Relaxed structures: Ti2WCu

One point defect at a time was put into Ti2WCu: Ti vacancy; Cu vacancy; W vacancy. The perfect cell has 32 atoms. Its lattice was held, and the atoms relaxed.

Ti2WCu (P4/mmm), relaxed in PBEsol:
{"group": "P4/mmm", "cell": {"a": 3.155, "c": 5.963}, "sites": [["Cu", "1d", 0.5, 0.5, 0.5], ["Ti", "2g", 0, 0, 0.2466], ["W", "1c", 0.5, 0.5, 0]]}

Ti2WCu (P4/mmm), relaxed in r2SCAN+D3(BJ)-ATM:
{"group": "P4/mmm", "cell": {"a": 3.165, "c": 5.996}, "sites": [["Cu", "1d", 0.5, 0.5, 0.5], ["Ti", "2g", 0, 0, 0.2468], ["W", "1c", 0.5, 0.5, 0]]}
